Relaxed structures: BaCaAu10

One point defect at a time was put into BaCaAu10: Au vacancy (site 1 of 5); Au vacancy (site 2 of 5). The perfect cell has 24 atoms. Its lattice was held, and the atoms relaxed.

BaCaAu10 (Pmmm), relaxed in r2SCAN:
{"group": "Pmmm", "cell": {"a": 4.62, "b": 5.671, "c": 9.817}, "sites": [["Au", "1d", 0.5, 0, 0.5], ["Au", "1f", 0.5, 0.5, 0], ["Au", "2q", 0, 0, 0.3425], ["Au", "2r", 0, 0.5, 0.1812], ["Au", "4v", 0.5, 0.2507, 0.2534], ["Ba", "1a", 0, 0, 0], ["Ca", "1g", 0, 0.5, 0.5]]}

BaCaAu10 (Pmmm), relaxed in PBEsol:
{"group": "Pmmm", "cell": {"a": 4.585, "b": 5.589, "c": 9.719}, "sites": [["Au", "1d", 0.5, 0, 0.5], ["Au", "1f", 0.5, 0.5, 0], ["Au", "2q", 0, 0, 0.3413], ["Au", "2r", 0, 0.5, 0.1783], ["Au", "4v", 0.5, 0.2507, 0.253], ["Ba", "1a", 0, 0, 0], ["Ca", "1g", 0, 0.5, 0.5]]}

A neutral Au vacancy (site 1 of 5) in BaCaAu10 (Pmmm), 24-atom cell, relaxed in r2SCAN:
{"group": "Fmmm", "cell": {"a": 9.241, "b": 11.342, "c": 19.634}, "sites": [["Au", "4a", 0, 0, 0], ["Au", "8c", 0, 0.25, 0.25], ["Au", "16j", 0.25, 0.25, 0.16], ["Au", "16m", 0, 0.1242, 0.3841], ["Au", "16m", 0, 0.1261, 0.1222], ["Au", "16n", 0.2428, 0, 0.4255], ["Ba", "8d", 0.25, 0, 0.25], ["Ca", "8e", 0.25, 0.25, 0]]}

A neutral Au vacancy (site 1 of 5) in BaCaAu10 (Pmmm), 24-atom cell, relaxed in PBEsol:
{"group": "Fmmm", "cell": {"a": 9.17, "b": 11.178, "c": 19.439}, "sites": [["Au", "4a", 0, 0, 0], ["Au", "8c", 0, 0.25, 0.25], ["Au", "16j", 0.25, 0.25, 0.1609], ["Au", "16m", 0, 0.1239, 0.3829], ["Au", "16m", 0, 0.1262, 0.1222], ["Au", "16n", 0.2434, 0, 0.4246], ["Ba", "8d", 0.25, 0, 0.25], ["Ca", "8e", 0.25, 0.25, 0]]}

A neutral Au vacancy (site 2 of 5) in BaCaAu10 (Pmmm), 24-atom cell, relaxed in r2SCAN:
{"group": "Fmm2", "cell": {"a": 11.342, "b": 19.634, "c": 9.241}, "sites": [["Au", "4a", 0, 0, 0.5071], ["Au", "8b", 0.25, 0.25, 0.496], ["Au", "8c", 0, 0.0767, 0.2409], ["Au", "8c", 0, 0.1066, 0.7448], ["Au", "16e", 0.1218, 0.1253, 0.0035], ["Au", "16e", 0.1271, 0.1242, 0.4875], ["Au", "16e", 0.2414, 0.1719, 0.7457], ["Ba", "8d", 0.2337, 0, 0.759], ["Ca", "8c", 0, 0.2357, 0.2515]]}

A neutral Au vacancy (site 2 of 5) in BaCaAu10 (Pmmm), 24-atom cell, relaxed in PBEsol:
{"group": "Fmm2", "cell": {"a": 11.178, "b": 19.439, "c": 9.17}, "sites": [["Au", "4a", 0, 0, 0.508], ["Au", "8b", 0.25, 0.25, 0.4958], ["Au", "8c", 0, 0.0772, 0.2416], ["Au", "8c", 0, 0.1038, 0.7456], ["Au", "16e", 0.122, 0.125, 0.0029], ["Au", "16e", 0.1268, 0.1244, 0.4883], ["Au", "16e", 0.2423, 0.1711, 0.7457], ["Ba", "8d", 0.2355, 0, 0.7587], ["Ca", "8c", 0, 0.2375, 0.2498]]}
